Sr5MgSeS5 (Cm)

Sr5MgSeS5 was derived from Ca5MgS6 (C2/m) by replacing Ca by Sr, then replacing 16.7% of the S by Se in an ordered pattern.

r2SCAN: meta-GGA DFT (our DFT code), gave the structure
G0W0@r2SCAN: many-body GW (VASP), at the r2SCAN geometry
PBEsol: plane-wave DFT (our DFT code), relaxed for itself

Computing times, on virtual CPUs of a shared AMD EPYC server
Method | k-points | One run
r2SCAN (our DFT code) | 5×5×4 | 1.9 min on 1 CPU
PBEsol (our DFT code) | 5×5×4 | 86 s on 1 CPU
HSE06 (VASP) | 3×3×2 | not given
HISS (our DFT code) | 3×3×2 | 94 s on 1 CPU
G0W0@r2SCAN (VASP) | 2×2×2 | not given
evGW@r2SCAN (VASP) | 2×2×2 | not given
One run is the wall time to compute the 12-atom cell from scratch, at fixed geometry with those k-points, plus any analysis of its bands, orbitals and charges, which differs between methods.

The G0W0@r2SCAN gap is rough, as its basis and k-mesh aren't fully converged. The formation energy's elemental references include the S8 molecule.

The crystal is monoclinic, Cm (No. 8), with a = 7.292 Å, b = 12.672 Å, c = 7.279 Å, β = 109.2°. Its sites are Mg 2a (0.490, 0, 0.502); Se 2a (0.734, 0, 0.265); S 2a (0.267, 0, 0.735), 4b (0.261, 0.1583, 0.259), 4b (0.241, 0.3414, 0.743); Sr 2a (0.003, 0, 0.997), 4b (0.497, 0.1701, 0.997), 4b (0.004, 0.1697, 0.502).

At 0 K, r2SCAN finds no imaginary vibration at the zone centre. Its r2SCAN energy of mixing from Sr5MgS6 and Sr5MgSe6 in the C2/m structure is +4 meV/atom.

Property | Method and value
Band gap (eV) | r2SCAN gives 2.90, G0W0@r2SCAN gives 4.14, PBEsol gives 2.27
Formation energy (eV/atom) | r2SCAN gives −2.272, PBEsol gives −2.014
Volume per atom (Å³) | r2SCAN gives 26.47, PBEsol gives 25.59
Mean static permittivity | r2SCAN gives 21.9, PBEsol gives 17.0

In r2SCAN the gap is indirect; the valence edge is mainly S p and Se p; the conduction edge is mainly Sr d. evGW@r2SCAN tends to overestimate gaps. The self-consistent evGW@r2SCAN in the program VASP gives a band gap of 4.33 eV.